Relaxed structures: KPd2O3

In KPd2O3, one O atom in 12 was replaced by N, P or Cl. All runs used one cell of 24 atoms, in which the atoms and the lattice relaxed.

KPd2O3 (R-3m), relaxed in PBE (Quantum ESPRESSO):
{"group": "R-3m", "cell": {"a": 6.225, "c": 18.535}, "sites": [["K", "6c", 0, 0, 0.1706], ["O", "18h", 0.0016, 0.5008, 0.3877], ["Pd", "3a", 0, 0, 0], ["Pd", "9e", 0, 0.5, 0]]}

N substituting for O in KPd2O3 (R-3m), 1 in 12, spin-polarized, relaxed in PBE (Quantum ESPRESSO):
24
Lattice="-3.1044 5.3769 0 3.1171 5.3843 0.0194 -0.0431 -3.6095 -12.4124" pbc="T T T"
Pd 1.506 -0.922 -12.367
Pd -3.129 1.778 -12.404
Pd -0.045 1.766 -12.367
Pd 1.521 4.463 -12.388
N -1.542 2.694 -11.516
O 1.531 2.676 -11.362
O -0.021 5.365 -11.362
K 0.005 3.588 -9.364
K -0.011 7.163 -9.222
O -1.577 2.674 -7.211
O 1.547 2.677 -7.199
O -0.013 5.378 -7.199
Pd 1.533 0.885 -6.194
Pd -0.019 3.573 -6.194
Pd 3.092 3.578 -6.186
Pd 1.54 6.266 -6.186
O -0.026 1.768 -5.191
O -1.586 4.471 -5.191
O 1.542 4.475 -5.182
K -0.043 -0.025 -3.146
K -0.007 3.58 -3.012
O -0.007 1.803 -1.016
O -1.546 4.469 -1.016
O 1.529 4.467 -1.046
